Relaxed structures: GaAlPSb

In GaAlPSb, every Al atom was replaced by B or In. Each began in the structure of GaAlPSb, and the atoms and the lattice relaxed within its symmetry.

GaAlPSb (R3m), relaxed in PBEsol (VASP):
{"group": "R3m", "cell": {"a": 4.089, "c": 20.153}, "sites": [["Al", "3a", 0, 0, 0.4921], ["Ga", "3a", 0, 0, 0.0081], ["P", "3a", 0, 0, 0.1253], ["Sb", "3a", 0, 0, 0.6245]]}
